Relaxed structures: Sr2CdO3

One point defect at a time was put into Sr2CdO3: Cd vacancy; Sr-on-Cd antisite; Cd interstitial. The perfect cell has 30 atoms. Its lattice was held, and the atoms relaxed.

Sr2CdO3 (Imm2), relaxed in r2SCAN:
{"group": "Imm2", "cell": {"a": 3.576, "b": 14.824, "c": 3.576}, "sites": [["Cd", "2a", 0, 0, 0.9984], ["O", "2b", 0, 0.5, 0.997], ["O", "4d", 0, 0.1596, 0.9978], ["Sr", "4d", 0, 0.3391, 0.9979]]}

A neutral Cd vacancy in Sr2CdO3 (Imm2), 30-atom cell, spin-polarized, relaxed in PBEsol:
29
Lattice="7.1117 0 3.5559 3.5559 0 -7.1117 -5.3338 7.3633 1.7779" pbc="T T T"
Sr 1.814 2.345 -5.349
O 5.399 0 -4.877
O 3.544 2.37 -3.571
O 7.136 2.366 -3.56
Sr -0.023 5.02 -3.583
Cd 3.674 0 -3.479
Sr 3.578 5.02 -3.512
Cd 7.04 0 -3.425
O 2.222 0 -1.85
O 5.333 0 -1.77
Sr 5.334 2.385 -1.77
O 5.334 4.763 -1.77
O -1.79 4.994 -1.793
O 1.802 4.997 -1.782
O 8.446 0 -1.69
Sr 1.742 2.344 -1.747
Cd 3.628 0 -0.115
Cd 6.994 0 -0.061
O 3.532 2.366 0.019
O 7.123 2.369 0.031
O 0 2.6 0.008
Sr 0 4.978 0.008
Sr 3.591 5.019 -0.015
O 5.268 0 1.337
Sr 1.755 2.343 1.75
Sr 5.356 2.344 1.821
O -1.802 4.997 1.797
O 1.79 4.994 1.809
Sr 3.52 5.019 3.587

A neutral Sr-on-Cd antisite in Sr2CdO3 (Imm2), 30-atom cell, relaxed in PBEsol:
30
Lattice="7.1117 0 3.5559 3.5559 0 -7.1117 -5.3338 7.3633 1.7779" pbc="T T T"
Sr 3.556 0 -7.104
O 5.347 0 -5.269
Sr 1.757 2.395 -5.317
Cd 7.042 0 -3.573
O 3.551 2.37 -3.559
O 7.123 2.368 -3.553
Sr 3.547 4.968 -3.57
Cd 3.531 0 -3.481
Sr 0.009 4.968 -3.527
O 1.837 0 -1.782
O 5.336 0 -1.77
O 8.837 0 -1.753
Sr 1.799 2.395 -1.78
Sr 5.333 2.373 -1.771
O 5.334 4.904 -1.77
O -1.783 4.994 -1.781
O 1.789 4.995 -1.775
Cd 7.134 0 -0.063
Cd 3.624 0 0.03
O 3.545 2.369 0.013
O 7.117 2.368 0.019
O 0 2.459 0.008
Sr 0 4.99 0.007
Sr 3.535 4.968 0.017
O 5.317 0 1.731
Sr 1.787 2.395 1.807
Sr 5.324 2.395 1.764
O -1.789 4.994 1.791
O 1.783 4.995 1.797
Sr 3.577 4.968 3.554

A neutral Cd interstitial in Sr2CdO3 (Imm2), 30-atom cell, relaxed in PBEsol:
31
Lattice="7.1117 0 3.5559 3.5559 0 -7.1117 -5.3338 7.3633 1.7779" pbc="T T T"
Sr 1.748 2.363 -5.199
Cd 10.165 0.128 -3.484
O 7.101 2.345 -3.542
O 3.57 2.416 -3.474
Sr 3.501 4.928 -3.514
Sr 0.006 4.729 -3.238
O -0.108 7.185 -2.943
Sr 5.405 2.449 -1.802
Sr 1.831 2.205 -1.66
O -1.794 4.809 -1.676
O 1.803 4.754 -1.662
O 5.464 5.088 -1.722
Cd -1.786 7.282 -1.652
Cd 1.703 7.308 -1.7
O 5.562 0.003 -1.624
O -3.581 7.199 -0.496
O 3.353 7.335 -0.116
Cd 4.2 0.339 0.032
O 3.703 2.524 0.03
Sr 3.547 4.948 0.038
O 7.099 2.317 0.106
O -0.046 2.377 0.096
Sr -0.037 4.94 0.118
Cd 1.867 7.312 1.704
Sr 1.753 2.194 1.799
O 1.69 4.761 1.794
Sr 5.354 2.387 1.889
O -1.953 4.826 1.862
Cd -3.401 6.649 1.86
Sr 3.479 4.755 3.382
O -0.081 7.32 3.7

A neutral Cd interstitial in Sr2CdO3 (Imm2), 30-atom cell, relaxed in r2SCAN:
31
Lattice="7.1529 0 3.5764 3.5764 0 -7.1529 -5.3646 7.4121 1.7882" pbc="T T T"
Sr 1.763 2.36 -5.222
O 7.143 2.339 -3.57
Cd 10.224 0.105 -3.507
O 3.599 2.42 -3.485
Sr 3.509 4.959 -3.539
Sr -0.002 4.762 -3.261
O -0.127 7.229 -2.954
Sr 5.446 2.48 -1.808
Sr 1.843 2.219 -1.669
O 1.807 4.813 -1.674
O -1.801 4.853 -1.673
O 5.495 5.165 -1.732
Cd 1.693 7.35 -1.704
O 5.572 0.009 -1.632
Cd -1.777 7.33 -1.619
O -3.613 7.241 -0.52
O 3.346 7.381 -0.149
Cd 4.21 0.369 0.038
O 3.743 2.569 0.028
O 7.142 2.329 0.107
O -0.039 2.357 0.097
Sr -0.044 4.966 0.129
Sr 3.562 4.991 0.053
Cd 1.856 7.36 1.722
Sr 1.768 2.206 1.809
O 1.696 4.796 1.808
Sr 5.391 2.407 1.906
O -1.976 4.822 1.871
Cd -3.401 6.694 1.868
Sr 3.497 4.783 3.408
O 0.004 7.372 3.657
